Orthorhombic PbMgSe2 from first principles

This crystal was derived from PbCdSe2 (Amm2; itself made from PbSe by substitution) by replacing Cd by Mg.

Method
r2SCAN+rVV10: meta-GGA DFT (VASP), gave the structure
G0W0@r2SCAN: many-body GW (VASP), at the r2SCAN+rVV10 geometry
rev-vdW-DF2: plane-wave DFT (VASP), relaxed for itself

Computing times, on virtual CPUs of a shared Intel Xeon server
Method | k-points | One run
r2SCAN+rVV10 (VASP) | 9×10×10 | not given
rev-vdW-DF2 (VASP) | 9×10×10 | not given
r2SCAN+rVV10 (VASP, second run) | 9×10×10 | not given
TASK (GPAW) | 9×10×10 | 4.5 min on 4 CPUs
r2SCANh (VASP) | 5×6×6 | not given
HSE06 (VASP) | 5×6×6 | not given
G0W0@r2SCAN (VASP) | 4×5×5 | not given
evGW0@r2SCAN (VASP) | 4×4×4 | not given
One run is the wall time to compute the 4-atom cell from scratch, at fixed geometry with those k-points, plus any analysis of its bands, orbitals and charges, which differs between methods.

A machine-learned potential finds that this structure, once disturbed, distorts and gains at least 94 meV per atom. The G0W0@r2SCAN k-mesh misses a band edge, which was reached by a step of 0.25 eV along the r2SCAN+rVV10 bands. Spin-orbit coupling is left out of the properties listed below, though the crystal holds Pb.

Structure
The crystal is orthorhombic (Amm2). Its primitive cell in fractional coordinates:
a, b, c = 4.189, 6.494, 6.494 Å; α, β, γ = 36.4°, 90°, 90°
Se 0.5 0.1289 0.1289
Se 0 0.8534 0.8534
Mg 0 0.6487 0.6487
Pb 0.5 0.3691 0.3691

Mg has 5 Se at 2.53 to 2.93 Å; Pb has 5 Se at 2.92 to 2.96 Å.

Properties
Property | r2SCAN+rVV10 | G0W0@r2SCAN | rev-vdW-DF2
Band gap (eV) | 0.94 | 1.38 | 0.53
Formation energy (eV/atom) | −0.851 | n/a | −0.732
Volume per atom (Å³) | 26.20 | n/a | 26.27
Harmonic-mean electron mass (m_e) | n/a | n/a | 0.383
Harmonic-mean hole mass (m_e) | 0.17 | n/a | 0.16

In r2SCAN+rVV10 the gap is indirect; the valence edge is mainly Se p and Pb s; the conduction edge is mainly Pb p. The self-consistent evGW0@r2SCAN in the program VASP gives a band gap of 1.33 eV. TASK in the program GPAW disagrees on the harmonic-mean electron mass, giving 0.179 m_e.